Relaxed structures: Ag2Sn3SiAs6

In Ag2Sn3SiAs6, every Si atom was replaced by Ge or Pb. Each began in the structure of Ag2Sn3SiAs6, and the atoms and the lattice relaxed within its symmetry.

Ag2Sn3SiAs6 (P1), relaxed in r2SCAN:
12
Lattice="3.6317 -6.3183 -0.0277 3.6346 6.3199 0.0088 -2.4134 0.0194 6.8767" pbc="T T T"
Ag 3.665 -5.228 0.039
As 3.555 -1.171 2.55
As -0.191 1.237 2.582
As 3.729 3.177 2.61
Si 2.416 -3.128 3.34
Ag 2.417 5.29 3.328
Sn 2.283 1.052 3.387
As 2.339 -3.18 5.767
As -1.385 -0.975 5.871
As 2.468 0.994 6.026
Sn 1.017 -1.092 6.75
Sn 1.213 3.172 6.783

Ag2Sn3SiAs6 (P1), relaxed in HSE06:
12
Lattice="3.6198 -6.3066 -0.0235 3.6327 6.314 0.0189 -2.3953 0.0207 6.8753" pbc="T T T"
Ag 3.657 -5.224 0.033
As 3.527 -1.154 2.555
As -0.175 1.257 2.583
As 3.74 3.161 2.62
Ag 2.415 5.289 3.306
Si 2.417 -3.113 3.362
Sn 2.277 1.062 3.404
As 2.363 -3.159 5.789
As -1.365 -0.988 5.858
As 2.466 0.984 6.034
Sn 1.015 -1.092 6.762
Sn 1.245 3.168 6.796

Ag2Sn3SiAs6 (P1), relaxed in HISS:
12
Lattice="3.5961 -6.279 -0.0401 3.6099 6.2869 0.0258 -2.3892 0.0334 6.8063" pbc="T T T"
Ag 3.633 -5.228 0.013
As 3.485 -1.128 2.521
As -0.162 1.29 2.566
As 3.716 3.146 2.594
Ag 2.399 5.287 3.245
Si 2.406 -3.083 3.326
Sn 2.26 1.073 3.373
As 2.341 -3.126 5.732
As -1.361 -1.003 5.786
As 2.422 0.982 5.976
Sn 0.991 -1.084 6.691
Sn 1.234 3.155 6.732

Ag2Sn3GeAs6 (P1), relaxed in PBEsol:
12
Lattice="3.632 -6.3125 -0.0138 3.6368 6.3152 -0.0023 -2.4116 0.0054 6.8969" pbc="T T T"
Ag 3.648 -5.206 0.036
As -0.196 1.115 2.54
As 3.631 -1.136 2.554
As 3.658 3.185 2.59
Ge 2.413 -3.148 3.348
Sn 2.278 1.029 3.366
Ag 2.424 5.255 3.398
As 2.334 -3.194 5.855
As -1.38 -0.955 5.912
As 2.494 1.009 6.012
Sn 1.043 -1.068 6.782
Sn 1.209 3.167 6.8

Ag2Sn3GeAs6 (P1), relaxed in HSE06:
12
Lattice="3.6496 -6.3621 -0.0037 3.6586 6.3672 0.0125 -2.401 0.0072 6.9067" pbc="T T T"
Ag 3.654 -5.274 0.012
As 3.612 -1.124 2.57
As -0.154 1.184 2.552
As 3.707 3.194 2.616
Ge 2.444 -3.158 3.374
Sn 2.296 1.058 3.391
Ag 2.442 5.328 3.386
As 2.39 -3.198 5.889
As -1.336 -1.022 5.936
As 2.481 1.003 6.032
Sn 1.067 -1.092 6.811
Sn 1.25 3.181 6.833

Ag2Sn3GeAs6 (P1), relaxed in HISS:
12
Lattice="3.6187 -6.3051 -0.0004 3.6325 6.313 0.0029 -2.3881 -0.0009 6.8819" pbc="T T T"
As -0.148 1.192 2.53
As 3.558 -1.112 2.559
As 3.695 3.146 2.605
Ag 2.423 5.286 3.339
Ge 2.428 -3.13 3.381
Sn 2.272 1.052 3.387
As 2.383 -3.163 5.873
As -1.328 -1.037 5.907
As 2.432 0.981 6.005
Sn 1.045 -1.097 6.795
Sn 1.247 3.15 6.819
Ag 1.228 -5.231 6.871

Ag2Sn3PbAs6 (P1), relaxed in PBEsol:
12
Lattice="3.6971 -6.4694 0.0237 3.6789 6.4588 0.0009 -2.4082 -0.0089 6.9894" pbc="T T T"
As -0.112 0.899 2.481
As 3.818 -1.004 2.576
As 3.533 3.255 2.583
Pb 2.488 -3.269 3.404
Sn 2.32 1.032 3.374
Ag 2.481 5.344 3.552
As 2.54 1.064 6.048
As -1.327 -1.013 6.06
As 2.393 -3.259 6.169
Sn 1.138 -1.037 6.918
Sn 1.243 3.231 6.914
Ag 1.258 -5.375 6.99

Ag2Sn3PbAs6 (P1), relaxed in HSE06:
12
Lattice="3.7096 -6.497 0.0413 3.7047 6.4941 0.0211 -2.3849 -0.01 7.0191" pbc="T T T"
As -0.063 0.977 2.515
As 3.794 -0.996 2.597
As 3.609 3.246 2.621
Sn 2.344 1.061 3.423
Pb 2.524 -3.266 3.456
Ag 2.498 5.395 3.553
As -1.273 -1.082 6.092
As 2.538 1.056 6.092
As 2.464 -3.248 6.216
Ag 1.283 -5.422 7.017
Sn 1.163 -1.056 6.968
Sn 1.297 3.238 6.977

Ag2Sn3PbAs6 (P1), relaxed in HISS:
12
Lattice="3.6891 -6.4571 0.043 3.685 6.4547 0.0182 -2.3728 -0.0126 6.9722" pbc="T T T"
As -0.056 0.979 2.502
As 3.75 -0.996 2.582
As 3.6 3.213 2.603
Pb 2.511 -3.251 3.436
Sn 2.331 1.057 3.405
Ag 2.475 5.36 3.514
As -1.255 -1.088 6.057
As 2.507 1.049 6.053
As 2.463 -3.216 6.171
Sn 1.16 -1.055 6.924
Sn 1.293 3.22 6.933
Ag 1.273 -5.388 6.957
